Crystal record: Zr2FeRh (P4/mmm)

This crystal was modelled from Zr2MnRh (P4/mmm) by rearranging the Mn and Rh atoms into a pattern of space group Cmmm, then replacing Mn by Fe, then relaxing it anew from a structure of space group P4/mmm.

How was it computed?
VASP relaxed the cell in r2SCAN, with PBE PAW potentials (Fe, Zr_sv, Rh_pv), a 450 eV cutoff, Gaussian smearing of 0.1 eV. A copy was also relaxed with PBEsol (VASP) and the machine-learned potential MACE-MPA-0.

Computing times, on virtual CPUs of a shared AMD EPYC server
Method | k-points | One run
r2SCAN (VASP) | 12×12×6 | not given
r2SCAN (GPAW) | 12×12×6 | 8.9 min on 4 CPUs
PBEsol (VASP) | 12×12×6 | not given
mBEEF (VASP) | 12×12×6 | not given
MACE-MPA-0 | n/a | under 1 s on 1 CPU
PBEsol+DMFT (w2dynamics) | 12×12×6 | not given
One run is the wall time to compute the 4-atom cell from scratch, at fixed geometry with those k-points, plus any analysis of its bands, orbitals and charges, which differs between methods. DMFT's k-points and times are for primitive cells, which can have fewer atoms, and one run covers its bands and all the iterations of its loop.

r2SCAN tends to overstate a metal's moments. Bulk Zr2FeRh (P4/mmm) was computed with parallel spins. At its relaxed geometry under PBEsol, the lower of two antiparallel starts ends about 20 meV per magnetic atom higher, and no other order was tried. That test may not hold for r2SCAN, which finds much larger moments.

Where are the atoms?
The crystal is tetragonal (P4/mmm). Its primitive cell in JSON:
{"lattice_angstrom": [[3.2364, 0.0, 0.0], [0.0, 3.2364, 0.0], [0.0, 0.0, 6.4978]], "species": ["Fe", "Zr", "Zr", "Rh"], "fractional": [[0.5, 0.5, 0.0], [0.0, 0.0, 0.2412], [0.0, 0.0, 0.7588], [0.5, 0.5, 0.5]]}

What is known of its stability?
At 0 K, MACE-MPA-0 finds no imaginary vibration in a supercell of 16 atoms.

What does the calculation predict?
Property | Method and value
Formation energy (eV/atom) | r2SCAN gives −0.490, PBEsol gives −0.517, MACE-MPA-0 gives −0.499
Spin moment per atom (μB) | r2SCAN gives 0.21, PBEsol gives 0.19
Volume per atom (Å³) | r2SCAN gives 17.01, PBEsol gives 16.35, MACE-MPA-0 gives 16.91
Bulk modulus (GPa) | MACE-MPA-0 gives 141

It has no band gap in r2SCAN, and the states at the Fermi level are mainly Zr d, Fe d and Rh d. Dynamical mean-field theory (PBEsol+DMFT in w2dynamics; U = 6.6 eV and J = 0.82 eV on Fe d; U = 4.5 eV and J = 0.67 eV on Rh d) describes the paramagnet at 600 K. Such results depend on U and J. The paramagnet is a metal whose quasiparticles are damped, so its mass enhancement is rough. It has a mass enhancement of 1.7 and unscreened d moments of up to 0.7 μB.